Relaxed structures: FeCo2In

In FeCo2In, one Co atom in 16 was replaced by Ni, Cu or Pt. All runs used one cell of 32 atoms, in which the atoms and the lattice relaxed.

Ni substituting for Co in FeCo2In (Fm-3m), 1 in 16, spin-polarized, relaxed in PBEsol (VASP):
{"group": "F-43m", "cell": {"a": 11.781}, "sites": [["Co", "4a", 0, 0, 0], ["Co", "4b", 0, 0, 0.5], ["Co", "4c", 0.25, 0.25, 0.25], ["Co", "24f", 0, 0, 0.25], ["Co", "24g", 0.0004, 0.25, 0.75], ["Fe", "16e", 0.1232, 0.1232, 0.6232], ["Fe", "16e", 0.1247, 0.1247, 0.1247], ["In", "16e", 0.1253, 0.1253, 0.8747], ["In", "16e", 0.1254, 0.1254, 0.3746], ["Ni", "4d", 0.25, 0.25, 0.75]]}

Cu substituting for Co in FeCo2In (Fm-3m), 1 in 16, spin-polarized, relaxed in PBEsol (VASP):
{"group": "F-43m", "cell": {"a": 11.789}, "sites": [["Co", "4a", 0, 0, 0], ["Co", "4b", 0, 0, 0.5], ["Co", "4c", 0.25, 0.25, 0.25], ["Co", "24f", 0, 0, 0.2499], ["Co", "24g", 0.0003, 0.25, 0.25], ["Cu", "4d", 0.25, 0.25, 0.75], ["Fe", "16e", 0.1227, 0.1227, 0.6227], ["Fe", "16e", 0.125, 0.125, 0.125], ["In", "16e", 0.1251, 0.1251, 0.8749], ["In", "16e", 0.1253, 0.1253, 0.3747]]}

Pt substituting for Co in FeCo2In (Fm-3m), 1 in 16, spin-polarized, relaxed in PBEsol (VASP):
{"group": "F-43m", "cell": {"a": 11.837}, "sites": [["Co", "4a", 0, 0, 0], ["Co", "4b", 0, 0, 0.5], ["Co", "4c", 0.25, 0.25, 0.25], ["Co", "24f", 0, 0, 0.2516], ["Co", "24g", 0.0009, 0.25, 0.75], ["Fe", "16e", 0.121, 0.121, 0.621], ["Fe", "16e", 0.1255, 0.1255, 0.1255], ["In", "16e", 0.1216, 0.1216, 0.8784], ["In", "16e", 0.1259, 0.1259, 0.3741], ["Pt", "4d", 0.25, 0.25, 0.75]]}
